Relaxed structures: Zr2PtNiGe4

One point defect at a time was put into Zr2PtNiGe4: Pt-on-Ni antisite; Ni-on-Ge antisite (next to 3 Ge, 2 Ni, 1 Pt and 3 Zr); Pt vacancy. The perfect cell has 32 atoms. Its lattice was held, and the atoms relaxed.

A neutral Pt-on-Ni antisite in Zr2PtNiGe4 (Pm), 32-atom cell, relaxed in PBEsol:
32
Lattice="-6.3477 0 -5.6033 -6.4014 0 5.654 0.0269 7.5827 -5.6286" pbc="T T T"
Ge -7.926 5.687 -7.655
Pt -3.176 7.576 -7.286
Zr -6.194 3.786 -6.906
Ge -4.279 5.687 -6.009
Ge -8.453 3.706 -5.032
Ge -2.085 7.568 -4.983
Zr -6.493 1.895 -4.352
Zr -6.533 5.687 -4.336
Ni -9.567 1.868 -3.867
Ni -3.192 1.924 -3.892
Pt -9.541 5.687 -3.89
Ni -3.179 5.687 -3.88
Ge -4.735 0.059 -3.66
Ge -4.712 3.806 -3.718
Ge -4.712 7.569 -3.718
Ge -11.11 3.733 -3.635
Ge -1.598 1.88 -2.066
Ge -7.973 1.911 -2.041
Ge -7.923 5.687 -1.902
Pt -9.571 0.009 -1.685
Pt -3.196 3.782 -1.711
Pt -9.577 3.798 -1.632
Zr -6.221 0.005 -1.278
Zr -6.196 3.761 -1.302
Ge -4.314 5.687 -0.522
Ge -10.647 1.899 -0.382
Ge -4.273 1.892 -0.408
Ge -8.479 0.086 0.597
Ge -8.486 3.807 0.671
Zr -6.52 1.896 1.277
Zr -6.498 5.687 1.26
Zr -6.223 0.031 4.327

A neutral Ni-on-Ge antisite (next to 3 Ge, 2 Ni, 1 Pt and 3 Zr) in Zr2PtNiGe4 (Pm), 32-atom cell, relaxed in PBEsol:
32
Lattice="-6.3477 0 -5.6033 -6.4014 0 5.654 0.0269 7.5827 -5.6286" pbc="T T T"
Ge -7.92 5.702 -7.547
Zr -6.167 3.762 -6.89
Ge -4.226 5.696 -6.057
Ge -10.642 5.712 -5.933
Ge -8.462 3.785 -4.959
Zr -6.497 5.732 -4.41
Zr -6.507 1.868 -4.3
Zr -0.133 5.714 -4.326
Ni -4.74 0 -4.137
Ni -9.553 1.879 -3.863
Ni -3.178 5.704 -3.888
Ni -3.175 2.004 -3.84
Ni -9.55 5.579 -3.815
Ge -11.108 3.757 -3.657
Ge -4.733 3.826 -3.682
Ge -1.592 1.886 -2.071
Ge -7.966 5.696 -2.046
Ge -7.947 1.881 -1.918
Pt -3.269 0 -1.827
Pt -3.192 3.812 -1.657
Pt -9.555 0 -1.63
Zr -6.064 0 -1.56
Pt -9.566 3.771 -1.632
Zr -6.194 3.82 -1.261
Ge -4.253 1.886 -0.428
Ge -10.669 1.87 -0.305
Ge -2.165 0 0.519
Ge -8.489 3.798 0.67
Ge -8.632 0 0.871
Zr -6.524 1.851 1.219
Ge -4.708 0 1.979
Zr -6.234 0 4.39

A neutral Pt vacancy in Zr2PtNiGe4 (Pm), 32-atom cell, relaxed in PBEsol (doubtful: the cell, or its vacuum, may be too small for this result):
31
Lattice="-6.3477 0 -5.6033 -6.4014 0 5.654 0.0269 7.5827 -5.6286" pbc="T T T"
Zr -6.34 3.792 -7.001
Ge -4.645 6.03 -6.426
Ge -8.254 3.943 -4.843
Ni -3.148 5.654 -4.608
Zr -6.354 1.924 -4.187
Zr -6.354 5.767 -4.187
Ni -3.185 1.929 -3.79
Ni -9.559 5.654 -3.765
Ge -10.828 3.64 -3.506
Ge -4.454 3.943 -3.532
Ge -4.541 0 -3.345
Ge -8.453 2.073 -2.375
Ge -2.078 5.51 -2.4
Ge -1.685 1.556 -1.973
Ge -8.06 6.027 -1.947
Zr -6.761 0 -1.457
Pt -9.554 0 -1.36
Pt -3.18 3.444 -1.385
Zr -6.366 3.79 -1.372
Pt -9.555 4.139 -1.36
Ge -4.672 1.553 -0.797
Ge -4.282 5.51 -0.37
Ge -10.656 2.073 -0.345
Ge -1.821 0 0.571
Ge -8.281 3.64 0.786
Ge -8.466 0 0.933
Ni -3.175 1.929 1.02
Zr -6.38 1.816 1.442
Zr -6.381 5.659 1.441
Ge -4.296 0 1.951
Zr -6 0 4.341
